Relaxed structures: LiHgP

In strained LiHgP, one Hg atom in 8 was replaced by Cu or In. All runs used one cell of 24 atoms, in which the atoms and the lattice normal to the strained plane relaxed.

Cu substituting for Hg in LiHgP (R3m), under +3% of biaxial strain in the (111) plane, 1 in 8, relaxed in PBE (VASP):
{"group": "R3m", "cell": {"a": 8.973, "c": 20.551}, "sites": [["Cu", "3a", 0, 0, 0.3748], ["Hg", "3a", 0, 0, 0.8733], ["Hg", "9b", 0.0063, 0.5032, 0.3714], ["Hg", "9b", 0.1697, 0.3394, 0.2075], ["Li", "3a", 0, 0, 0.1273], ["Li", "3a", 0, 0, 0.6242], ["Li", "9b", 0.001, 0.5005, 0.1266], ["Li", "9b", 0.1687, 0.3375, 0.9616], ["P", "3a", 0, 0, 0.0008], ["P", "3a", 0, 0, 0.4909], ["P", "9b", 0.0219, 0.5109, 0.0023], ["P", "9b", 0.1668, 0.3336, 0.8334]]}

In substituting for Hg in LiHgP (R3m), under +3% of biaxial strain in the (111) plane, 1 in 8, relaxed in PBE (VASP):
{"group": "R3m", "cell": {"a": 8.973, "c": 21.095}, "sites": [["Hg", "3a", 0, 0, 0.8731], ["Hg", "9b", 0.0015, 0.5008, 0.8723], ["Hg", "9b", 0.1672, 0.3345, 0.7076], ["In", "3a", 0, 0, 0.3747], ["Li", "3a", 0, 0, 0.1255], ["Li", "3a", 0, 0, 0.6262], ["Li", "9b", 0.0114, 0.5057, 0.6237], ["Li", "9b", 0.1726, 0.3451, 0.461], ["P", "3a", 0, 0, 0.0009], ["P", "3a", 0, 0, 0.4999], ["P", "9b", 0.0068, 0.5034, 0.0011], ["P", "9b", 0.1673, 0.3346, 0.8342]]}
